Relaxed structures: ZrTi2

Films of ZrTi2 with (10-10) faces were cut to different thicknesses. Each has the bulk's composition, and bare surfaces. The in-plane lattice was held at the bulk's, and all atoms relaxed.

The (10-10) surface of ZrTi2 (P6/mmm), 4.0 Å film, relaxed in PBEsol (VASP):
3
Lattice="2.975 0 0 0 4.6525 0 0 0 15.6871" pbc="T T F"
Ti 1.487 0 6.585
Zr 0 2.326 7.844
Ti 1.487 0 9.102

The (10-10) surface of ZrTi2 (P6/mmm), 8.1 Å film, relaxed in PBEsol (VASP):
6
Lattice="2.975 0 0 0 4.6525 0 0 0 19.7177" pbc="T T F"
Ti 1.487 0 6.597
Zr 0 2.326 7.837
Ti 1.487 0 9.169
Ti 1.487 2.326 10.548
Zr 0 0 11.88
Ti 1.487 2.326 13.121

The (10-10) surface of ZrTi2 (P6/mmm), 12.1 Å film, relaxed in PBEsol (VASP):
9
Lattice="2.975 0 0 0 4.6525 0 0 0 23.7482" pbc="T T F"
Ti 1.487 0 6.595
Zr 0 2.326 7.846
Ti 1.487 0 9.168
Ti 1.487 2.326 10.545
Zr 0 0 11.874
Ti 1.487 2.326 13.203
Ti 1.487 0 14.581
Zr 0 2.326 15.902
Ti 1.487 0 17.154

The (10-10) surface of ZrTi2 (P6/mmm), 16.1 Å film, relaxed in PBEsol (VASP):
12
Lattice="2.975 0 0 0 4.6525 0 0 0 27.7788" pbc="T T F"
Ti 1.487 0 6.603
Zr 0 2.326 7.845
Ti 1.487 0 9.177
Ti 1.487 2.326 10.54
Zr 0 0 11.889
Ti 1.487 2.326 13.199
Ti 1.487 0 14.58
Zr 0 2.326 15.89
Ti 1.487 0 17.239
Ti 1.487 2.326 18.602
Zr 0 0 19.934
Ti 1.487 2.326 21.176
